Relaxed structures: MoO2Cl2

The amount of N in a sheet of MoO2Cl2 was varied, by putting it in place of one O atom (site 2 of 2) in cells of 20 and 10 atoms. In each cell the atoms and the in-plane lattice relaxed.

A sheet of MoO2Cl2, relaxed in r2SCAN:
10
Lattice="0 3.9534 0 -7.7659 0 0 0 0 17.5314" pbc="T T F"
Cl -3.538 0.123 6.533
Cl -7.421 3.83 6.533
O -1.726 0.039 8.766
Mo -0.013 0.252 8.766
O -7.61 1.958 8.766
O -3.727 1.996 8.766
Mo -3.896 3.701 8.766
O -5.609 3.914 8.766
Cl -3.538 0.123 10.999
Cl -7.421 3.83 10.999

N substituting for O (site 2 of 2) in a sheet of MoO2Cl2, 12.5% N, spin-polarized, relaxed in r2SCAN:
20
Lattice="-7.7704 3.9384 0 -0.0102 -7.8961 0 0 0 17.5314" pbc="T T F"
Cl -7.41 -4.055 6.525
Cl -3.554 -4.04 6.497
Cl -7.449 -0.126 6.527
Cl -3.59 0.214 6.533
N -3.729 -5.936 8.766
Mo -3.897 -4.171 8.766
O -5.62 -3.892 8.766
O -1.74 -3.825 8.766
Mo -7.775 -3.695 8.766
Mo -0.022 -3.685 8.766
O -7.696 -1.98 8.766
O -3.651 -1.931 8.766
Mo -3.921 -0.222 8.766
O -5.64 -0.123 8.766
O -1.694 -0.024 8.766
O -7.542 1.949 8.766
Cl -7.41 -4.055 11.006
Cl -3.554 -4.04 11.034
Cl -7.449 -0.126 11.004
Cl -3.59 0.214 10.998

N substituting for O (site 2 of 2) in a sheet of MoO2Cl2, 12.5% N, spin-polarized, relaxed in PBEsol:
20
Lattice="-7.7139 3.9079 0 -0.0091 -7.8332 0 0 0 17.5314" pbc="T T F"
Cl -7.356 -4.02 6.53
Cl -3.531 -4.022 6.498
Cl -7.389 -0.12 6.532
Cl -3.567 0.246 6.543
N -3.693 -5.908 8.766
Mo -3.856 -4.141 8.766
O -5.592 -3.873 8.766
O -1.738 -3.817 8.766
Mo -7.706 -3.676 8.766
Mo -0.011 -3.668 8.766
O -7.628 -1.95 8.766
O -3.624 -1.933 8.766
Mo -3.878 -0.209 8.766
O -5.61 -0.11 8.766
O -1.697 -0.023 8.766
O -7.501 1.95 8.766
Cl -7.356 -4.02 11.002
Cl -3.531 -4.022 11.033
Cl -7.389 -0.12 10.999
Cl -3.567 0.246 10.988

N substituting for O (site 2 of 2) in a sheet of MoO2Cl2, 25% N, spin-polarized, relaxed in r2SCAN:
10
Lattice="-0.0098 4.0188 0 -7.6664 0.0183 0 0 0 17.5314" pbc="T T F"
Cl -3.504 0.145 6.512
Cl -7.345 3.935 6.522
O -1.698 0.025 8.766
Mo -7.641 0.305 8.766
O -7.524 2.009 8.766
N -3.682 2.002 8.766
Mo -3.824 3.738 8.766
O -5.577 3.978 8.766
Cl -3.504 0.145 11.019
Cl -7.345 3.935 11.009

N substituting for O (site 2 of 2) in a sheet of MoO2Cl2, 25% N, spin-polarized, relaxed in PBEsol:
10
Lattice="-0.0077 3.9792 0 -7.6263 0.0143 0 0 0 17.5314" pbc="T T F"
Cl -3.487 0.158 6.524
Cl -7.307 3.892 6.527
O -1.701 0.014 8.766
Mo -7.591 0.282 8.766
O -7.485 1.999 8.766
N -3.652 1.958 8.766
Mo -3.79 3.705 8.766
O -5.555 3.934 8.766
Cl -3.487 0.158 11.007
Cl -7.307 3.892 11.005
